Relaxed structures: In3Ga5Sb8

In In3Ga5Sb8, one Ga atom in 15 (site 1 of 5) was replaced by Cd or Pb. All runs used one cell of 48 atoms, in which the atoms and the lattice relaxed.

In3Ga5Sb8 (P3m1), relaxed in GAM (VASP):
{"group": "P3m1", "cell": {"a": 4.574, "c": 30.199}, "sites": [["Ga", "1a", 0, 0, 0.3738], ["Ga", "1a", 0, 0, 0.8795], ["Ga", "1b", "1/3", "2/3", 0.2532], ["Ga", "1b", "1/3", "2/3", 0.4937], ["Ga", "1b", "1/3", "2/3", 0], ["In", "1a", 0, 0, 0.126], ["In", "1a", 0, 0, 0.6196], ["In", "1b", "1/3", "2/3", 0.7523], ["Sb", "1a", 0, 0, 0.0293], ["Sb", "1a", 0, 0, 0.2824], ["Sb", "1a", 0, 0, 0.523], ["Sb", "1a", 0, 0, 0.7883], ["Sb", "1b", "1/3", "2/3", 0.1621], ["Sb", "1b", "1/3", "2/3", 0.4025], ["Sb", "1b", "1/3", "2/3", 0.6559], ["Sb", "1b", "1/3", "2/3", 0.9087]]}

In3Ga5Sb8 (P3m1), relaxed in r2SCAN+rVV10 (our DFT code):
{"group": "P3m1", "cell": {"a": 4.41, "c": 29.208}, "sites": [["Ga", "1a", 0, 0, 0.1203], ["Ga", "1a", 0, 0, 0.6267], ["Ga", "1c", "2/3", "1/3", 0.5063], ["Ga", "1c", "2/3", "1/3", 0.7466], ["Ga", "1c", "2/3", "1/3", 0.9999], ["In", "1a", 0, 0, 0.381], ["In", "1a", 0, 0, 0.8742], ["In", "1c", "2/3", "1/3", 0.248], ["Sb", "1a", 0, 0, 0.211], ["Sb", "1a", 0, 0, 0.4774], ["Sb", "1a", 0, 0, 0.7178], ["Sb", "1a", 0, 0, 0.9708], ["Sb", "1c", "2/3", "1/3", 0.0911], ["Sb", "1c", "2/3", "1/3", 0.3439], ["Sb", "1c", "2/3", "1/3", 0.5974], ["Sb", "1c", "2/3", "1/3", 0.8373]]}

In3Ga5Sb8 (P3m1), relaxed in HSE06 (our DFT code):
{"group": "P3m1", "cell": {"a": 4.431, "c": 29.274}, "sites": [["Ga", "1a", 0, 0, 0.1208], ["Ga", "1a", 0, 0, 0.6265], ["Ga", "1c", "2/3", "1/3", 0.0002], ["Ga", "1c", "2/3", "1/3", 0.5059], ["Ga", "1c", "2/3", "1/3", 0.7474], ["In", "1a", 0, 0, 0.3796], ["In", "1a", 0, 0, 0.8742], ["In", "1c", "2/3", "1/3", 0.2475], ["Sb", "1a", 0, 0, 0.2116], ["Sb", "1a", 0, 0, 0.4764], ["Sb", "1a", 0, 0, 0.7179], ["Sb", "1a", 0, 0, 0.971], ["Sb", "1c", "2/3", "1/3", 0.0916], ["Sb", "1c", "2/3", "1/3", 0.3437], ["Sb", "1c", "2/3", "1/3", 0.5972], ["Sb", "1c", "2/3", "1/3", 0.8382]]}

Cd substituting for Ga (site 1 of 5) in In3Ga5Sb8 (P3m1), 1 in 15, relaxed in r2SCAN (our DFT code):
{"group": "P31m", "cell": {"a": 7.673, "c": 29.478}, "sites": [["Cd", "1a", 0, 0, 0.8807], ["Ga", "1a", 0, 0, 0.3732], ["Ga", "2b", "1/3", "2/3", 0.3731], ["Ga", "2b", "1/3", "2/3", 0.8816], ["Ga", "3c", 0, 0.6613, 0.9998], ["Ga", "3c", 0, 0.6674, 0.2531], ["Ga", "3c", 0, 0.6677, 0.4932], ["In", "1a", 0, 0, 0.1234], ["In", "1a", 0, 0, 0.62], ["In", "2b", "1/3", "2/3", 0.1263], ["In", "2b", "1/3", "2/3", 0.6178], ["In", "3c", 0, 0.6652, 0.7516], ["Sb", "1a", 0, 0, 0.0275], ["Sb", "1a", 0, 0, 0.2827], ["Sb", "1a", 0, 0, 0.5232], ["Sb", "1a", 0, 0, 0.7858], ["Sb", "2b", "1/3", "2/3", 0.0309], ["Sb", "2b", "1/3", "2/3", 0.2823], ["Sb", "2b", "1/3", "2/3", 0.5218], ["Sb", "2b", "1/3", "2/3", 0.79], ["Sb", "3c", 0, 0.6535, 0.91], ["Sb", "3c", 0, 0.6636, 0.6555], ["Sb", "3c", 0, 0.6669, 0.4025], ["Sb", "3c", 0, 0.6691, 0.1631]]}

Cd substituting for Ga (site 1 of 5) in In3Ga5Sb8 (P3m1), 1 in 15, relaxed in PBEsol (our DFT code):
{"group": "P31m", "cell": {"a": 7.644, "c": 29.325}, "sites": [["Cd", "1a", 0, 0, 0.1191], ["Ga", "1a", 0, 0, 0.6263], ["Ga", "2b", "1/3", "2/3", 0.1187], ["Ga", "2b", "1/3", "2/3", 0.6264], ["Ga", "3c", 0, 0.6614, 0], ["Ga", "3c", 0, 0.6674, 0.7462], ["Ga", "3c", 0, 0.6678, 0.5068], ["In", "1a", 0, 0, 0.3806], ["In", "1a", 0, 0, 0.8768], ["In", "2b", "1/3", "2/3", 0.3828], ["In", "2b", "1/3", "2/3", 0.8735], ["In", "3c", 0, 0.6656, 0.2485], ["Sb", "1a", 0, 0, 0.2138], ["Sb", "1a", 0, 0, 0.4772], ["Sb", "1a", 0, 0, 0.7171], ["Sb", "1a", 0, 0, 0.9727], ["Sb", "2b", "1/3", "2/3", 0.2103], ["Sb", "2b", "1/3", "2/3", 0.4787], ["Sb", "2b", "1/3", "2/3", 0.7175], ["Sb", "2b", "1/3", "2/3", 0.9691], ["Sb", "3c", 0, 0.6544, 0.0902], ["Sb", "3c", 0, 0.6637, 0.3447], ["Sb", "3c", 0, 0.6669, 0.5976], ["Sb", "3c", 0, 0.6695, 0.8366]]}

Cd substituting for Ga (site 1 of 5) in In3Ga5Sb8 (P3m1), 1 in 15, relaxed in GAM (VASP):
{"group": "P31m", "cell": {"a": 7.922, "c": 30.387}, "sites": [["Cd", "1a", 0, 0, 0.12], ["Ga", "1a", 0, 0, 0.6266], ["Ga", "2b", "1/3", "2/3", 0.1188], ["Ga", "2b", "1/3", "2/3", 0.6267], ["Ga", "3c", 0, 0.3327, 0.7472], ["Ga", "3c", 0, 0.3327, 0.5066], ["Ga", "3c", 0, 0.3391, 0.0001], ["In", "1a", 0, 0, 0.3802], ["In", "1a", 0, 0, 0.8759], ["In", "2b", "1/3", "2/3", 0.3816], ["In", "2b", "1/3", "2/3", 0.8734], ["In", "3c", 0, 0.3343, 0.2485], ["Sb", "1a", 0, 0, 0.2152], ["Sb", "1a", 0, 0, 0.4768], ["Sb", "1a", 0, 0, 0.7173], ["Sb", "1a", 0, 0, 0.972], ["Sb", "2b", "1/3", "2/3", 0.2109], ["Sb", "2b", "1/3", "2/3", 0.4776], ["Sb", "2b", "1/3", "2/3", 0.7176], ["Sb", "2b", "1/3", "2/3", 0.9688], ["Sb", "3c", 0, 0.3314, 0.8373], ["Sb", "3c", 0, 0.3331, 0.5972], ["Sb", "3c", 0, 0.3358, 0.3448], ["Sb", "3c", 0, 0.347, 0.09]]}

Cd substituting for Ga (site 1 of 5) in In3Ga5Sb8 (P3m1), 1 in 15, relaxed in r2SCAN+rVV10 (our DFT code):
{"group": "P31m", "cell": {"a": 7.631, "c": 29.357}, "sites": [["Cd", "1a", 0, 0, 0.1193], ["Ga", "1a", 0, 0, 0.6268], ["Ga", "2b", "1/3", "2/3", 0.1185], ["Ga", "2b", "1/3", "2/3", 0.6269], ["Ga", "3c", 0, 0.6613, 0.0002], ["Ga", "3c", 0, 0.6674, 0.7468], ["Ga", "3c", 0, 0.6678, 0.5069], ["In", "1a", 0, 0, 0.38], ["In", "1a", 0, 0, 0.8768], ["In", "2b", "1/3", "2/3", 0.3824], ["In", "2b", "1/3", "2/3", 0.8737], ["In", "3c", 0, 0.665, 0.2484], ["Sb", "1a", 0, 0, 0.2141], ["Sb", "1a", 0, 0, 0.4767], ["Sb", "1a", 0, 0, 0.7173], ["Sb", "1a", 0, 0, 0.9726], ["Sb", "2b", "1/3", "2/3", 0.2098], ["Sb", "2b", "1/3", "2/3", 0.4783], ["Sb", "2b", "1/3", "2/3", 0.7176], ["Sb", "2b", "1/3", "2/3", 0.9691], ["Sb", "3c", 0, 0.6536, 0.09], ["Sb", "3c", 0, 0.6634, 0.3444], ["Sb", "3c", 0, 0.667, 0.5976], ["Sb", "3c", 0, 0.6693, 0.8368]]}

Cd substituting for Ga (site 1 of 5) in In3Ga5Sb8 (P3m1), 1 in 15, relaxed in HSE06 (our DFT code):
{"group": "P31m", "cell": {"a": 7.682, "c": 29.453}, "sites": [["Cd", "1a", 0, 0, 0.8804], ["Ga", "1a", 0, 0, 0.3732], ["Ga", "2b", "1/3", "2/3", 0.3732], ["Ga", "2b", "1/3", "2/3", 0.881], ["Ga", "3c", 0, 0.6614, 0.0002], ["Ga", "3c", 0, 0.6673, 0.2531], ["Ga", "3c", 0, 0.6676, 0.4934], ["In", "1a", 0, 0, 0.124], ["In", "1a", 0, 0, 0.62], ["In", "2b", "1/3", "2/3", 0.1268], ["In", "2b", "1/3", "2/3", 0.6181], ["In", "3c", 0, 0.6655, 0.7511], ["Sb", "1a", 0, 0, 0.0279], ["Sb", "1a", 0, 0, 0.2825], ["Sb", "1a", 0, 0, 0.5233], ["Sb", "1a", 0, 0, 0.7858], ["Sb", "2b", "1/3", "2/3", 0.0312], ["Sb", "2b", "1/3", "2/3", 0.2822], ["Sb", "2b", "1/3", "2/3", 0.5221], ["Sb", "2b", "1/3", "2/3", 0.7896], ["Sb", "3c", 0, 0.6537, 0.9101], ["Sb", "3c", 0, 0.6639, 0.6552], ["Sb", "3c", 0, 0.6669, 0.4024], ["Sb", "3c", 0, 0.6689, 0.1627]]}

Pb substituting for Ga (site 1 of 5) in In3Ga5Sb8 (P3m1), 1 in 15, relaxed in r2SCAN (our DFT code):
{"group": "P31m", "cell": {"a": 7.737, "c": 29.369}, "sites": [["Ga", "1a", 0, 0, 0.3737], ["Ga", "2b", "1/3", "2/3", 0.3735], ["Ga", "2b", "1/3", "2/3", 0.8783], ["Ga", "3c", 0, 0.6614, 0.003], ["Ga", "3c", 0, 0.6672, 0.4931], ["Ga", "3c", 0, 0.6676, 0.254], ["In", "1a", 0, 0, 0.1254], ["In", "1a", 0, 0, 0.6191], ["In", "2b", "1/3", "2/3", 0.1284], ["In", "2b", "1/3", "2/3", 0.6177], ["In", "3c", 0, 0.6615, 0.7502], ["Pb", "1a", 0, 0, 0.8819], ["Sb", "1a", 0, 0, 0.0279], ["Sb", "1a", 0, 0, 0.2827], ["Sb", "1a", 0, 0, 0.5222], ["Sb", "1a", 0, 0, 0.7821], ["Sb", "2b", "1/3", "2/3", 0.0318], ["Sb", "2b", "1/3", "2/3", 0.2822], ["Sb", "2b", "1/3", "2/3", 0.5214], ["Sb", "2b", "1/3", "2/3", 0.7879], ["Sb", "3c", 0, 0.6346, 0.9116], ["Sb", "3c", 0, 0.6648, 0.6541], ["Sb", "3c", 0, 0.6667, 0.402], ["Sb", "3c", 0, 0.669, 0.163]]}

Pb substituting for Ga (site 1 of 5) in In3Ga5Sb8 (P3m1), 1 in 15, relaxed in PBEsol (our DFT code):
{"group": "P31m", "cell": {"a": 7.706, "c": 29.169}, "sites": [["Ga", "1a", 0, 0, 0.3742], ["Ga", "2b", "1/3", "2/3", 0.3739], ["Ga", "2b", "1/3", "2/3", 0.8782], ["Ga", "3c", 0, 0.6616, 0.0033], ["Ga", "3c", 0, 0.6672, 0.493], ["Ga", "3c", 0, 0.6676, 0.2546], ["In", "1a", 0, 0, 0.1253], ["In", "1a", 0, 0, 0.6186], ["In", "2b", "1/3", "2/3", 0.1286], ["In", "2b", "1/3", "2/3", 0.6173], ["In", "3c", 0, 0.662, 0.75], ["Pb", "1a", 0, 0, 0.8825], ["Sb", "1a", 0, 0, 0.0278], ["Sb", "1a", 0, 0, 0.2829], ["Sb", "1a", 0, 0, 0.5217], ["Sb", "1a", 0, 0, 0.7824], ["Sb", "2b", "1/3", "2/3", 0.0318], ["Sb", "2b", "1/3", "2/3", 0.2823], ["Sb", "2b", "1/3", "2/3", 0.5209], ["Sb", "2b", "1/3", "2/3", 0.7876], ["Sb", "3c", 0, 0.6344, 0.9118], ["Sb", "3c", 0, 0.6649, 0.6539], ["Sb", "3c", 0, 0.6667, 0.4017], ["Sb", "3c", 0, 0.6693, 0.1633]]}

Pb substituting for Ga (site 1 of 5) in In3Ga5Sb8 (P3m1), 1 in 15, relaxed in GAM (VASP):
{"group": "P31m", "cell": {"a": 7.975, "c": 30.249}, "sites": [["Ga", "1a", 0, 0, 0.3741], ["Ga", "2b", "1/3", "2/3", 0.3741], ["Ga", "2b", "1/3", "2/3", 0.8777], ["Ga", "3c", 0, 0.6614, 0.0027], ["Ga", "3c", 0, 0.6669, 0.4934], ["Ga", "3c", 0, 0.6674, 0.2542], ["In", "1a", 0, 0, 0.1262], ["In", "1a", 0, 0, 0.6191], ["In", "2b", "1/3", "2/3", 0.1286], ["In", "2b", "1/3", "2/3", 0.6183], ["In", "3c", 0, 0.6622, 0.75], ["Pb", "1a", 0, 0, 0.881], ["Sb", "1a", 0, 0, 0.0284], ["Sb", "1a", 0, 0, 0.2829], ["Sb", "1a", 0, 0, 0.5224], ["Sb", "1a", 0, 0, 0.7813], ["Sb", "2b", "1/3", "2/3", 0.0318], ["Sb", "2b", "1/3", "2/3", 0.2826], ["Sb", "2b", "1/3", "2/3", 0.522], ["Sb", "2b", "1/3", "2/3", 0.787], ["Sb", "3c", 0, 0.6358, 0.9111], ["Sb", "3c", 0, 0.6652, 0.6539], ["Sb", "3c", 0, 0.6667, 0.4023], ["Sb", "3c", 0, 0.6683, 0.1628]]}

Pb substituting for Ga (site 1 of 5) in In3Ga5Sb8 (P3m1), 1 in 15, relaxed in r2SCAN+rVV10 (our DFT code):
{"group": "P31m", "cell": {"a": 7.697, "c": 29.228}, "sites": [["Ga", "1a", 0, 0, 0.6263], ["Ga", "2b", "1/3", "2/3", 0.1217], ["Ga", "2b", "1/3", "2/3", 0.6265], ["Ga", "3c", 0, 0.3323, 0.7459], ["Ga", "3c", 0, 0.3328, 0.5069], ["Ga", "3c", 0, 0.3386, 0.997], ["In", "1a", 0, 0, 0.3811], ["In", "1a", 0, 0, 0.8749], ["In", "2b", "1/3", "2/3", 0.3825], ["In", "2b", "1/3", "2/3", 0.8716], ["In", "3c", 0, 0.3384, 0.2499], ["Pb", "1a", 0, 0, 0.1178], ["Sb", "1a", 0, 0, 0.2176], ["Sb", "1a", 0, 0, 0.4779], ["Sb", "1a", 0, 0, 0.7173], ["Sb", "1a", 0, 0, 0.9723], ["Sb", "2b", "1/3", "2/3", 0.212], ["Sb", "2b", "1/3", "2/3", 0.4788], ["Sb", "2b", "1/3", "2/3", 0.7178], ["Sb", "2b", "1/3", "2/3", 0.9682], ["Sb", "3c", 0, 0.3307, 0.8369], ["Sb", "3c", 0, 0.3333, 0.598], ["Sb", "3c", 0, 0.3352, 0.3458], ["Sb", "3c", 0, 0.3658, 0.0883]]}

Pb substituting for Ga (site 1 of 5) in In3Ga5Sb8 (P3m1), 1 in 15, relaxed in HSE06 (our DFT code) (doubtful: the k-mesh, or the interpolation on it, may be too coarse):
{"group": "P31m", "cell": {"a": 7.736, "c": 29.366}, "sites": [["Ga", "1a", 0, 0, 0.6262], ["Ga", "2b", "1/3", "2/3", 0.1218], ["Ga", "2b", "1/3", "2/3", 0.6264], ["Ga", "3c", 0, 0.6614, 0.9971], ["Ga", "3c", 0, 0.6673, 0.5067], ["Ga", "3c", 0, 0.6675, 0.7461], ["In", "1a", 0, 0, 0.3805], ["In", "1a", 0, 0, 0.8744], ["In", "2b", "1/3", "2/3", 0.382], ["In", "2b", "1/3", "2/3", 0.8715], ["In", "3c", 0, 0.6617, 0.2499], ["Pb", "1a", 0, 0, 0.1185], ["Sb", "1a", 0, 0, 0.2183], ["Sb", "1a", 0, 0, 0.4774], ["Sb", "1a", 0, 0, 0.7174], ["Sb", "1a", 0, 0, 0.9719], ["Sb", "2b", "1/3", "2/3", 0.2125], ["Sb", "2b", "1/3", "2/3", 0.4783], ["Sb", "2b", "1/3", "2/3", 0.7178], ["Sb", "2b", "1/3", "2/3", 0.9681], ["Sb", "3c", 0, 0.6353, 0.0884], ["Sb", "3c", 0, 0.6646, 0.3459], ["Sb", "3c", 0, 0.6668, 0.5979], ["Sb", "3c", 0, 0.6688, 0.8372]]}
